Relaxed structures: KTaO3

In KTaO3, one K atom in 8 was replaced by Ti, Nb or W. All runs used one cell of 40 atoms, in which the atoms and the lattice relaxed.

Nb substituting for K in KTaO3 (Pm-3m), 1 in 8, spin-polarized, relaxed in r2SCAN (VASP) (doubtful: the result may have an error that comes from the set-up or the analysis):
40
Lattice="8.0131 -0.034 0 -0.0339 7.9998 0 0 0 7.9807" pbc="T T T"
Nb 7.608 0.917 0.006
O 1.705 1.759 0.006
O 5.926 2.179 0.006
K 3.97 4.015 0.006
K 0.034 4.128 0.006
O 5.998 5.79 0.006
O 2.006 5.99 0.006
K 3.922 7.93 0.006
O 6.193 -0.017 1.671
O 2.021 3.926 1.941
Ta 2 1.947 2.028
O 3.971 1.913 1.973
O 7.994 1.928 1.954
Ta 5.953 2.013 2.026
O 0.002 5.932 2.02
Ta 1.991 5.976 1.996
O 4.025 6.011 1.995
Ta 6.029 5.976 1.977
O 5.991 3.959 2.126
O 1.962 7.952 2.064
O 5.966 1.804 3.996
O 1.961 1.989 3.996
K 0.015 4.005 3.996
K 3.976 4.019 3.996
O 2.01 5.903 3.996
O 6.009 6.136 3.996
K 3.946 7.915 3.996
K -0.012 7.955 3.996
O 5.991 3.959 5.867
O 1.962 7.952 5.929
Ta 2 1.947 5.965
O 3.971 1.913 6.02
O 7.994 1.928 6.039
Ta 5.953 2.013 5.966
O 0.002 5.932 5.973
Ta 1.991 5.976 5.997
O 4.025 6.011 5.997
Ta 6.029 5.976 6.016
O 2.021 3.926 6.051
O 6.193 -0.017 6.322

Nb substituting for K in KTaO3 (Pm-3m), 1 in 8, spin-polarized, relaxed in PBEsol (VASP) (doubtful: the result may have an error that comes from the set-up or the analysis):
40
Lattice="7.9985 -0.0411 0 -0.0411 7.9792 0 0 0 7.9642" pbc="T T T"
Nb 7.574 0.932 0.006
O 1.673 1.73 0.006
O 5.921 2.194 0.006
K 3.961 4.004 0.006
K 0.036 4.124 0.006
O 5.988 5.755 0.006
O 2.003 5.972 0.006
K 3.905 7.903 0.006
O 6.208 -0.014 1.625
O 7.972 1.927 1.947
O 2.021 3.912 1.929
Ta 1.984 1.928 2.022
O 3.958 1.897 1.964
Ta 5.934 2.004 2.023
O 0.001 5.909 2.02
Ta 1.986 5.946 1.992
O 4.019 6.002 1.99
Ta 6.016 5.957 1.972
O 5.969 3.949 2.14
O 1.947 7.925 2.067
O 5.947 1.777 3.988
O 1.952 1.984 3.988
K 0.014 3.995 3.988
K 3.96 4 3.988
O 2.009 5.874 3.988
O 5.996 6.143 3.988
K -0.014 7.933 3.988
K 3.918 7.888 3.988
O 5.969 3.949 5.837
O 1.947 7.925 5.909
Ta 1.984 1.928 5.954
O 3.958 1.897 6.012
O 7.972 1.927 6.029
Ta 5.934 2.004 5.953
O 2.021 3.912 6.047
O 0.001 5.909 5.956
Ta 1.986 5.946 5.984
O 4.019 6.002 5.986
Ta 6.016 5.957 6.004
O 6.208 -0.014 6.351

W substituting for K in KTaO3 (Pm-3m), 1 in 8, spin-polarized, relaxed in r2SCAN (VASP):
{"group": "P4/mmm", "cell": {"a": 7.933, "c": 8.018}, "sites": [["K", "1a", 0, 0, 0], ["K", "1b", 0, 0, 0.5], ["K", "1c", 0.5, 0.5, 0], ["K", "2e", 0, 0.5, 0.5], ["K", "2f", 0, 0.5, 0], ["O", "4j", 0.2355, 0.2355, 0], ["O", "4k", 0.2947, 0.2947, 0.5], ["O", "8s", 0, 0.2496, 0.2715], ["O", "8t", 0.2456, 0.5, 0.2273], ["Ta", "8r", 0.2518, 0.2518, 0.2473], ["W", "1d", 0.5, 0.5, 0.5]]}

W substituting for K in KTaO3 (Pm-3m), 1 in 8, spin-polarized, relaxed in PBEsol (VASP):
{"group": "P4/mmm", "cell": {"a": 7.914, "c": 7.994}, "sites": [["K", "1a", 0, 0, 0], ["K", "1b", 0, 0, 0.5], ["K", "1c", 0.5, 0.5, 0], ["K", "2e", 0, 0.5, 0.5], ["K", "2f", 0, 0.5, 0], ["O", "4j", 0.2341, 0.2341, 0], ["O", "4k", 0.299, 0.299, 0.5], ["O", "8s", 0, 0.2499, 0.2737], ["O", "8t", 0.2456, 0.5, 0.2259], ["Ta", "8r", 0.2519, 0.2519, 0.2474], ["W", "1d", 0.5, 0.5, 0.5]]}
